Relaxed structures: Cu2OSe

Shear strain was applied to Cu2OSe between [100] and [001]. The strain is the decrease of the right angle between them, in hundredths of a radian. Indices refer to the conventional cell of the ordered crystal (P-4m2). Only the atoms relaxed in the strained cells.

Cu2OSe (P-4m2), +2.25% shear strain between [100] and [001], relaxed in PBE (VASP):
{"group": "Pm", "cell": {"a": 3.253, "b": 3.252, "c": 5.888, "beta": 91.29}, "sites": [["Cu", "1a", 0.4983, 0, 0.8013], ["Cu", "1b", 0.9996, 0.5, 0.1987], ["O", "1b", 0.4926, 0.5, 0.9999], ["Se", "1b", 0.5095, 0.5, 0.5001]]}

Cu2OSe (P-4m2), +4.5% shear strain between [100] and [001], relaxed in PBE (VASP):
{"group": "Pm", "cell": {"a": 3.253, "b": 3.252, "c": 5.889, "beta": 92.58}, "sites": [["Cu", "1a", 0.4964, 0, 0.8012], ["Cu", "1b", 0.9993, 0.5, 0.1986], ["O", "1b", 0.4855, 0.5, 0.9996], ["Se", "1b", 0.5189, 0.5, 0.5005]]}

Cu2OSe (P-4m2), +6.75% shear strain between [100] and [001], relaxed in PBE (VASP):
{"group": "Pm", "cell": {"a": 3.254, "b": 3.252, "c": 5.891, "beta": 93.87}, "sites": [["Cu", "1a", 0.4949, 0, 0.8012], ["Cu", "1b", 0.9987, 0.5, 0.1985], ["O", "1b", 0.4784, 0.5, 0.9992], ["Se", "1b", 0.528, 0.5, 0.5012]]}
